Relaxed structures: Sc2CoSnO6

One point defect at a time was put into Sc2CoSnO6: O vacancy (site 2 of 2); Sc-on-Co antisite. The perfect cell has 40 atoms. Its lattice was held, and the atoms relaxed.

Sc2CoSnO6 (R3), spin-polarized, relaxed in r2SCAN:
{"group": "R3", "cell": {"a": 5.299, "c": 14.235}, "sites": [["Co", "3a", 0, 0, 0.9999], ["O", "9b", 0.0076, 0.3085, 0.1084], ["O", "9b", 0.0368, 0.6671, 0.2734], ["Sc", "3a", 0, 0, 0.214], ["Sc", "3a", 0, 0, 0.7134], ["Sn", "3a", 0, 0, 0.5055]]}

Sc2CoSnO6 (R3), spin-polarized, relaxed in PBEsol:
{"group": "R3", "cell": {"a": 5.277, "c": 14.186}, "sites": [["Co", "3a", 0, 0, 0.0015], ["O", "9b", 0.002, 0.7022, 0.6071], ["O", "9b", 0.0055, 0.3043, 0.1078], ["Sc", "3a", 0, 0, 0.2149], ["Sc", "3a", 0, 0, 0.7126], ["Sn", "3a", 0, 0, 0.5046]]}

Sc2CoSnO6 (R3), spin-polarized, relaxed in r2SCAN+rVV10:
{"group": "R3", "cell": {"a": 5.288, "c": 14.177}, "sites": [["Co", "3a", 0, 0, 0.9999], ["O", "9b", 0.0001, 0.7031, 0.6068], ["O", "9b", 0.0077, 0.3079, 0.1082], ["Sc", "3a", 0, 0, 0.2143], ["Sc", "3a", 0, 0, 0.7136], ["Sn", "3a", 0, 0, 0.5053]]}

A neutral O vacancy (site 2 of 2) in Sc2CoSnO6 (R3), 40-atom cell, spin-polarized, relaxed in r2SCAN:
39
Lattice="-5.2985 -3.0591 4.745 5.2985 -3.0591 4.745 0 6.1182 4.745" pbc="T T T"
Co 0.017 -0.007 0.027
O 1.82 0.071 3.204
O -1.012 1.603 3.178
O -0.81 -1.706 3.271
Sc -0.056 0.084 4.071
O -1.655 -0.002 5.49
O 0.805 1.449 5.458
O -1.84 -3.227 5.581
O -4.52 -1.345 5.593
O 3.703 -0.001 5.62
O 1.084 4.564 5.587
O 3.449 -3.197 5.665
O -1.861 3.261 5.662
Sc -2.646 -1.513 6.428
Sc 0.012 3 6.445
Sc 2.713 -1.502 6.555
Sn 0.116 -0.183 6.949
O 1.824 -2.92 7.922
O -3.473 -0.116 7.89
O -0.724 1.504 7.866
O -0.869 -4.743 7.958
O -1.132 -1.531 7.983
O 4.536 1.67 7.969
O -3.669 3.093 7.958
O 1.598 3.093 7.981
O 1.926 -0.142 8.073
Sc -0.041 -3.068 8.822
Sc -2.608 1.494 8.797
Sc 2.678 1.558 8.868
Co -0.069 2.924 9.364
Co -2.64 -1.518 9.461
Co 2.607 -1.483 9.561
O 0.735 -1.661 10.333
O -1.855 0.182 10.352
O 1.066 1.588 10.367
Sc 0 0.039 11.209
Sn 0.014 -3.009 11.77
Sn -2.675 1.529 11.773
Sn 2.664 1.544 11.833

A neutral O vacancy (site 2 of 2) in Sc2CoSnO6 (R3), 40-atom cell, spin-polarized, relaxed in PBEsol:
39
Lattice="-5.2768 -3.0466 4.7286 5.2768 -3.0466 4.7286 0 6.0931 4.7286" pbc="T T T"
O 1.81 0.085 3.201
O -1.01 1.584 3.166
O -0.792 -1.705 3.266
Sc -0.057 0.077 4.067
O -1.675 0.007 5.438
O 0.827 1.453 5.42
O -1.821 -3.207 5.558
O 3.453 -3.184 5.639
O -4.508 -1.352 5.567
O 3.674 0.021 5.597
O -1.864 3.228 5.643
O 1.064 4.55 5.562
Sc -2.64 -1.507 6.398
Sc 0.006 2.983 6.427
Sc 2.721 -1.499 6.522
Sn 0.119 -0.188 6.943
Sn 2.648 -4.558 7.078
O -0.72 1.501 7.837
O -0.85 -4.732 7.942
O 1.8 -2.884 7.885
O -3.433 -0.117 7.865
O -3.673 3.07 7.948
O -1.15 -1.539 7.965
O 4.515 1.685 7.954
O 1.577 3.068 7.965
O 1.946 -0.16 8.056
Sc -0.041 -3.06 8.805
Sc -2.576 1.494 8.782
Sc 2.666 1.554 8.851
Co -0.075 2.925 9.331
Co -2.634 -1.504 9.401
Co 2.593 -1.481 9.502
Co -5.256 3.033 9.463
O 0.745 -1.647 10.291
O -1.85 0.166 10.314
O 1.05 1.586 10.32
Sc 0.001 0.046 11.16
Sn 0.02 -2.987 11.746
Sn -2.669 1.518 11.746

A neutral O vacancy (site 2 of 2) in Sc2CoSnO6 (R3), 40-atom cell, spin-polarized, relaxed in r2SCAN+rVV10:
39
Lattice="-5.2883 -3.0532 4.7258 5.2883 -3.0532 4.7258 0 6.1064 4.7258" pbc="T T T"
Co 0.018 -0.008 0.024
O 1.82 0.074 3.193
O -1.02 1.6 3.17
O -0.806 -1.704 3.258
Sc -0.054 0.08 4.05
O 0.802 1.442 5.44
O -1.65 -0.003 5.471
O -1.834 -3.221 5.558
O 3.446 -3.192 5.64
O -4.514 -1.345 5.571
O 3.696 0.001 5.594
O -1.86 3.252 5.637
O 1.082 4.555 5.564
Sc -2.644 -1.512 6.401
Sc 0.01 2.995 6.419
Sc 2.7 -1.499 6.514
Sn 0.112 -0.184 6.915
O -0.72 1.501 7.837
O -0.864 -4.736 7.929
O 1.826 -2.911 7.896
O -3.467 -0.12 7.863
O 4.527 1.67 7.937
O -3.664 3.087 7.929
O -1.13 -1.525 7.952
O 1.916 -0.141 8.033
O 1.593 3.089 7.953
Sc -0.04 -3.06 8.785
Sc -2.597 1.491 8.758
Sc 2.671 1.553 8.829
Co -0.061 2.935 9.335
Co -2.636 -1.514 9.424
Co 2.605 -1.484 9.513
O 0.738 -1.66 10.29
O -1.851 0.178 10.311
O 1.064 1.59 10.327
Sc 0.003 0.038 11.158
Sn 0.011 -3.005 11.727
Sn -2.668 1.524 11.728
Sn 2.658 1.542 11.788

A neutral Sc-on-Co antisite in Sc2CoSnO6 (R3), 40-atom cell, spin-polarized, relaxed in r2SCAN:
{"group": "R3", "cell": {"a": 10.597, "c": 14.235}, "sites": [["Co", "9b", 0.0023, 0.5017, 0.9986], ["O", "9b", 0.0046, 0.348, 0.8908], ["O", "9b", 0.0109, 0.8295, 0.2243], ["O", "9b", 0.0205, 0.1857, 0.7276], ["O", "9b", 0.0212, 0.6848, 0.7276], ["O", "9b", 0.1495, 0.0025, 0.3935], ["O", "9b", 0.1512, 0.1508, 0.8929], ["O", "9b", 0.1674, 0.4836, 0.7261], ["O", "9b", 0.1729, 0.684, 0.2249], ["Sc", "3a", 0, 0, 0.2872], ["Sc", "3a", 0, 0, 0.7814], ["Sc", "3a", 0, 0, 0.9979], ["Sc", "9b", 0.0086, 0.5037, 0.2868], ["Sc", "9b", 0.1673, 0.3352, 0.1213], ["Sn", "3a", 0, 0, 0.4921], ["Sn", "9b", 0.0017, 0.5024, 0.4953]]}

A neutral Sc-on-Co antisite in Sc2CoSnO6 (R3), 40-atom cell, spin-polarized, relaxed in PBEsol:
{"group": "R3", "cell": {"a": 10.554, "c": 14.186}, "sites": [["Co", "9b", 0.0022, 0.5016, 0.997], ["O", "9b", 0.0042, 0.3495, 0.8917], ["O", "9b", 0.0129, 0.8305, 0.2247], ["O", "9b", 0.0181, 0.1849, 0.7276], ["O", "9b", 0.0191, 0.6841, 0.7268], ["O", "9b", 0.1497, 0.0005, 0.3929], ["O", "9b", 0.1517, 0.1488, 0.8932], ["O", "9b", 0.1673, 0.4835, 0.7257], ["O", "9b", 0.1723, 0.6857, 0.2256], ["Sc", "3a", 0, 0, 0.2877], ["Sc", "3a", 0, 0, 0.7812], ["Sc", "3a", 0, 0, 0.9978], ["Sc", "9b", 0.0095, 0.5037, 0.2876], ["Sc", "9b", 0.1671, 0.3353, 0.1204], ["Sn", "3a", 0, 0, 0.4928], ["Sn", "9b", 0.0023, 0.503, 0.4962]]}

A neutral Sc-on-Co antisite in Sc2CoSnO6 (R3), 40-atom cell, spin-polarized, relaxed in r2SCAN+rVV10:
{"group": "R3", "cell": {"a": 10.577, "c": 14.177}, "sites": [["Co", "9b", 0.0022, 0.5017, 0.9987], ["O", "9b", 0.0048, 0.3484, 0.891], ["O", "9b", 0.0111, 0.8294, 0.2244], ["O", "9b", 0.0202, 0.1858, 0.7276], ["O", "9b", 0.0209, 0.6847, 0.7274], ["O", "9b", 0.1494, 0.0021, 0.3934], ["O", "9b", 0.1512, 0.1505, 0.8928], ["O", "9b", 0.1674, 0.4835, 0.726], ["O", "9b", 0.1731, 0.6844, 0.2252], ["Sc", "3a", 0, 0, 0.287], ["Sc", "3a", 0, 0, 0.7811], ["Sc", "3a", 0, 0, 0.9979], ["Sc", "9b", 0.0086, 0.5036, 0.2866], ["Sc", "9b", 0.1673, 0.3353, 0.1211], ["Sn", "3a", 0, 0, 0.4923], ["Sn", "9b", 0.0018, 0.5024, 0.4955]]}
